Relaxed structures: Ba2ZnO3

In Ba2ZnO3, one Ba atom in 8 (site 1 of 2) was replaced by Ca, Rb or Lu. All runs used one cell of 24 atoms, in which the atoms and the lattice relaxed.

Ba2ZnO3 (C2/c), relaxed in r2SCAN+D4 (our DFT code):
{"group": "C2/c", "cell": {"a": 5.827, "b": 11.345, "c": 12.559, "beta": 93.34}, "sites": [["Ba", "8f", 0.2332, 0.2051, 0.3473], ["Ba", "8f", 0.2412, 0.1039, 0.925], ["O", "4e", 0, 0.0025, 0.25], ["O", "4e", 0, 0.4057, 0.25], ["O", "8f", 0.1821, 0.3296, 0.8668], ["O", "8f", 0.2276, 0.0986, 0.5349], ["Zn", "8f", 0.2292, 0.4984, 0.8363]]}

Ca substituting for Ba (site 1 of 2) in Ba2ZnO3 (C2/c), 1 in 8, relaxed in r2SCAN (our DFT code):
24
Lattice="-5.8306 0.0229 -0.0132 -2.9375 5.6417 -0.0328 0.7679 0.0546 -12.4142" pbc="T T T"
O -6.753 4.668 -11.985
Ba -3.603 4.543 -11.499
O -3.309 2.066 -10.697
Ba -0.67 2.385 -10.454
Zn -3.591 0.163 -10.337
O -5.261 4.602 -9.397
O -5.141 0.38 -9.119
Zn -3.99 5.624 -8.289
Ca -3.848 2.237 -8.002
O -1.63 1.851 -7.852
Ba -6.9 4.457 -7.229
O -3.833 4.333 -6.803
O -4.187 1.143 -5.892
Ba -1.097 1.17 -5.337
O -6.633 3.743 -4.617
Ba -4.02 3.328 -4.382
Zn -6.95 5.657 -4.272
O -2.735 1.092 -3.158
O -2.756 5.649 -3.178
Zn -1.456 0.019 -2.054
Ba -7.285 3.383 -1.924
O -4.693 3.759 -1.671
Ba -4.365 1.218 -0.927
O -1.297 1.162 -0.449

Ca substituting for Ba (site 1 of 2) in Ba2ZnO3 (C2/c), 1 in 8, relaxed in PBEsol (our DFT code):
24
Lattice="-5.7842 0.0199 -0.0062 -2.9114 5.5929 -0.0242 0.7763 0.0437 -12.3042" pbc="T T T"
O -6.693 4.599 -11.878
Ba -3.559 4.489 -11.39
O -3.256 2.038 -10.63
Ba -0.654 2.35 -10.366
Zn -3.546 0.146 -10.247
O -5.201 4.52 -9.298
O -5.082 0.393 -9.024
Zn -3.95 5.578 -8.202
Ca -3.817 2.225 -7.916
O -1.61 1.85 -7.777
Ba -6.839 4.417 -7.152
O -3.784 4.302 -6.71
O -4.153 1.137 -5.842
Ba -1.077 1.155 -5.284
O -6.559 3.691 -4.57
Ba -3.98 3.296 -4.328
Zn -6.879 5.6 -4.226
O -2.71 1.107 -3.125
O -2.729 5.572 -3.143
Zn -4.361 5.604 -2.052
Ba -7.229 3.345 -1.897
O -4.668 3.708 -1.637
Ba -4.336 1.197 -0.916
O -1.271 1.152 -0.43

Ca substituting for Ba (site 1 of 2) in Ba2ZnO3 (C2/c), 1 in 8, relaxed in r2SCAN+D4 (our DFT code):
24
Lattice="-5.8083 0.0204 -0.0098 -2.9239 5.6244 -0.0301 0.7721 0.0526 -12.3896" pbc="T T T"
O -6.713 4.647 -11.957
Ba -3.581 4.525 -11.472
O -3.29 2.055 -10.672
Ba -0.66 2.373 -10.433
Zn -3.568 0.155 -10.312
O -5.229 4.571 -9.371
O -5.114 0.371 -9.097
Zn -3.968 5.605 -8.268
Ca -3.834 2.233 -7.988
O -1.619 1.847 -7.839
Ba -6.865 4.438 -7.209
O -3.815 4.32 -6.78
O -4.169 1.139 -5.882
Ba -1.092 1.166 -5.327
O -6.605 3.728 -4.602
Ba -4 3.316 -4.369
Zn -6.919 5.64 -4.261
O -2.724 1.093 -3.15
O 0.183 0.014 -3.138
Zn -1.45 0.019 -2.049
Ba -7.257 3.371 -1.917
O -4.67 3.745 -1.664
Ba -4.346 1.213 -0.922
O -1.293 1.159 -0.444

Ca substituting for Ba (site 1 of 2) in Ba2ZnO3 (C2/c), 1 in 8, relaxed in HSE06 (VASP):
24
Lattice="-5.8657 0.0264 -0.0156 -2.9586 5.6412 -0.0287 0.7672 0.0424 -12.3941" pbc="T T T"
O -6.832 4.652 -11.971
Ba -3.626 4.524 -11.485
O -3.294 2.058 -10.726
Ba -0.687 2.38 -10.446
Zn -3.618 0.159 -10.326
O -5.296 4.594 -9.382
O -5.171 0.4 -9.103
Zn -4.019 5.627 -8.271
Ca -3.876 2.24 -7.965
O -1.65 1.858 -7.823
Ba -6.96 4.46 -7.216
O -3.84 4.337 -6.774
O -4.236 1.142 -5.881
Ba -1.095 1.173 -5.319
O -6.647 3.733 -4.619
Ba -4.055 3.323 -4.375
Zn -6.997 5.65 -4.259
O -2.756 1.097 -3.15
O -2.785 5.605 -3.177
Zn -4.428 5.654 -2.08
Ba -7.33 3.374 -1.914
O -4.762 3.748 -1.653
Ba -4.411 1.214 -0.93
O -1.273 1.161 -0.444

Rb substituting for Ba (site 1 of 2) in Ba2ZnO3 (C2/c), 1 in 8, relaxed in r2SCAN (our DFT code):
24
Lattice="-5.7698 0.0041 -0.0239 -2.8887 5.7316 -0.0225 0.7386 0.0225 -12.6906" pbc="T T T"
O -6.592 4.609 -12.271
Ba -3.652 4.53 -11.758
O -3.378 1.969 -11.151
Zn -3.64 0.105 -10.66
Ba -0.74 2.366 -10.704
O -5.264 4.876 -9.556
O -2.399 5.613 -9.632
Zn -1.053 0.079 -8.422
Rb -3.954 2.379 -8.304
O -1.155 1.987 -8.042
Ba -6.843 4.594 -7.362
O -3.854 4.759 -6.787
O -4.03 1.107 -5.785
Ba -1.068 1.243 -5.439
O -6.599 3.792 -4.67
Ba -3.966 3.423 -4.515
Zn -6.831 5.695 -4.261
O -2.665 1.02 -3.156
O -2.686 5.642 -3.151
Zn -4.322 5.666 -2.088
Ba -7.218 3.358 -1.947
O -4.595 3.754 -1.749
Ba -4.323 1.176 -0.97
O -1.332 1.086 -0.462

Rb substituting for Ba (site 1 of 2) in Ba2ZnO3 (C2/c), 1 in 8, relaxed in PBEsol (our DFT code):
24
Lattice="-5.7278 0.0062 -0.014 -2.8698 5.6852 -0.0192 0.7543 0.026 -12.5576" pbc="T T T"
O -6.535 4.572 -12.15
Ba -3.605 4.5 -11.627
O -3.309 1.973 -11.037
Zn -3.587 0.113 -10.55
Ba -0.712 2.353 -10.596
O -2.371 5.592 -9.532
O -5.218 4.802 -9.445
Zn -1.042 0.085 -8.324
Rb -3.921 2.365 -8.212
O -1.147 1.99 -7.948
Ba -6.793 4.56 -7.275
O -3.804 4.717 -6.693
O -3.995 1.104 -5.734
Ba -1.05 1.232 -5.372
O -6.522 3.75 -4.617
Ba -3.929 3.394 -4.456
Zn -6.768 5.648 -4.211
O -2.64 1.05 -3.116
O -2.665 5.567 -3.118
Zn -4.297 5.621 -2.052
Ba -7.167 3.333 -1.919
O -4.581 3.712 -1.716
Ba -4.295 1.168 -0.959
O -1.308 1.087 -0.435

Rb substituting for Ba (site 1 of 2) in Ba2ZnO3 (C2/c), 1 in 8, relaxed in r2SCAN+D4 (our DFT code):
24
Lattice="-5.7483 0.0038 -0.0205 -2.8776 5.7164 -0.0212 0.7431 0.0235 -12.6663" pbc="T T T"
O -6.557 4.599 -12.248
Ba -3.63 4.519 -11.734
O -3.36 1.966 -11.124
Ba -0.724 2.364 -10.682
Zn -3.618 0.105 -10.637
O -2.382 5.597 -9.61
O -5.239 4.849 -9.535
Zn -1.047 0.075 -8.405
Rb -3.934 2.371 -8.286
O -1.147 1.98 -8.027
Ba -6.813 4.578 -7.344
O -3.839 4.742 -6.769
O -4.008 1.103 -5.778
Ba -1.062 1.239 -5.428
O -6.574 3.781 -4.655
Ba -3.947 3.412 -4.502
Zn -6.803 5.681 -4.25
O -2.655 1.026 -3.149
O -2.676 5.637 -3.147
Zn -4.307 5.655 -2.082
Ba -7.192 3.35 -1.94
O -4.574 3.745 -1.744
Ba -4.305 1.176 -0.965
O -1.332 1.086 -0.457

Rb substituting for Ba (site 1 of 2) in Ba2ZnO3 (C2/c), 1 in 8, relaxed in HSE06 (our DFT code):
24
Lattice="-5.8159 0.0045 -0.0329 -2.9122 5.7367 -0.0288 0.7245 0.0267 -12.6413" pbc="T T T"
O -6.67 4.613 -12.238
Ba -3.714 4.536 -11.723
O -3.403 1.98 -11.133
Ba -0.8 2.379 -10.686
Zn -3.698 0.117 -10.636
O -2.44 5.607 -9.613
O -5.328 4.919 -9.52
Zn -1.066 0.092 -8.385
Rb -4 2.396 -8.277
O -1.175 2.006 -8.016
Ba -6.916 4.603 -7.339
O -3.856 4.777 -6.759
O -4.1 1.114 -5.771
Ba -1.073 1.246 -5.407
O -6.612 3.787 -4.677
Ba -4.013 3.421 -4.501
Zn -6.892 5.694 -4.255
O -2.685 1.023 -3.148
O -2.704 5.61 -3.132
Zn -4.357 5.665 -2.086
Ba -7.267 3.353 -1.955
O -4.67 3.748 -1.738
Ba -4.369 1.177 -0.989
O -1.331 1.085 -0.449

Lu substituting for Ba (site 1 of 2) in Ba2ZnO3 (C2/c), 1 in 8, relaxed in r2SCAN (our DFT code):
24
Lattice="-5.8475 0.0371 -0.0549 -2.9597 5.7043 -0.0686 0.681 0.0852 -12.3024" pbc="T T T"
O -6.903 4.82 -11.932
Ba -3.732 4.622 -11.498
Ba -0.775 2.45 -10.355
Zn -3.723 0.214 -10.254
O -3.451 2.18 -10.328
O -5.367 4.741 -9.413
O -5.158 0.569 -8.873
Zn -4.026 5.609 -8.297
Lu -3.816 2.19 -7.977
O -1.78 1.76 -7.786
Ba -6.931 4.467 -7.231
O -3.875 4.146 -6.958
O -4.189 1.19 -5.973
Ba -1.084 1.22 -5.289
O -6.78 3.794 -4.643
Ba -4.04 3.393 -4.402
Zn -6.968 5.744 -4.324
O -5.675 0.128 -3.193
O -2.783 1.173 -3.168
Zn -1.504 0.064 -2.079
Ba -7.341 3.468 -1.955
O -4.701 3.837 -1.747
Ba -4.437 1.275 -0.971
O -1.362 1.197 -0.453

Lu substituting for Ba (site 1 of 2) in Ba2ZnO3 (C2/c), 1 in 8, relaxed in PBEsol (our DFT code):
24
Lattice="-5.8302 0.0124 -0.0491 -2.9275 5.6261 -0.0365 0.6899 0.0246 -12.1817" pbc="T T T"
O -6.878 4.646 -11.798
Ba -3.697 4.484 -11.349
O -3.392 2.054 -10.297
Ba -0.779 2.359 -10.237
Zn -3.717 0.102 -10.13
O -5.294 4.529 -9.259
O -5.125 0.592 -8.763
Zn -3.962 5.497 -8.189
Lu -3.792 2.212 -7.927
O -1.786 1.71 -7.709
Ba -6.888 4.413 -7.13
O -3.814 4.117 -6.778
O -4.21 1.175 -5.918
Ba -1.072 1.175 -5.246
O -6.666 3.686 -4.572
Ba -4.044 3.303 -4.317
Zn -6.92 5.632 -4.26
O -2.769 1.136 -3.135
O -2.755 5.62 -3.149
Zn -1.493 0.03 -2.049
Ba -7.306 3.374 -1.937
O -4.73 3.735 -1.674
Ba -4.419 1.205 -0.945
O -1.306 1.169 -0.441

Lu substituting for Ba (site 1 of 2) in Ba2ZnO3 (C2/c), 1 in 8, relaxed in r2SCAN+D4 (our DFT code):
24
Lattice="-5.8216 0.0319 -0.0509 -2.9416 5.6822 -0.067 0.6863 0.0867 -12.28" pbc="T T T"
O -6.853 4.796 -11.908
Ba -3.704 4.603 -11.475
O -3.432 2.169 -10.309
Ba -0.762 2.441 -10.337
Zn -3.696 0.206 -10.232
O -5.329 4.705 -9.389
O -5.128 0.558 -8.855
Zn -3.998 5.588 -8.279
Lu -3.8 2.187 -7.964
O -1.766 1.757 -7.775
Ba -6.889 4.443 -7.211
O -3.856 4.137 -6.932
O -4.163 1.183 -5.963
Ba -1.078 1.211 -5.283
O -6.751 3.773 -4.628
Ba -4.017 3.376 -4.391
Zn -6.929 5.719 -4.313
O -5.645 0.137 -3.179
O -2.768 1.172 -3.162
Zn -1.494 0.063 -2.074
Ba -7.307 3.45 -1.948
O -4.67 3.82 -1.743
Ba -4.409 1.27 -0.961
O -1.363 1.193 -0.448

Lu substituting for Ba (site 1 of 2) in Ba2ZnO3 (C2/c), 1 in 8, relaxed in HSE06 (VASP):
24
Lattice="-5.8899 -0.0117 -0.0599 -2.9345 5.6336 -0.0151 0.6756 -0.0315 -12.3409" pbc="T T T"
O -6.937 4.561 -11.94
Ba -3.782 4.393 -11.501
O -3.43 1.942 -10.538
Ba -0.821 2.305 -10.367
Zn -3.818 -0.002 -10.232
O -5.323 4.446 -9.343
O -5.144 0.65 -8.802
Zn -3.941 5.456 -8.297
Lu -3.817 2.273 -8.086
O -1.849 1.631 -7.814
Ba -6.92 4.442 -7.2
O -3.861 4.142 -6.8
O -4.274 1.148 -5.937
Ba -1.092 1.167 -5.339
O -6.693 3.671 -4.625
Ba -4.084 3.262 -4.364
Zn -7.003 5.609 -4.287
O -2.793 1.06 -3.191
O -2.776 5.607 -3.172
Zn -1.501 -0.005 -2.085
Ba -7.367 3.319 -1.96
O -4.779 3.705 -1.697
Ba -4.46 1.16 -0.939
O -1.324 1.142 -0.473
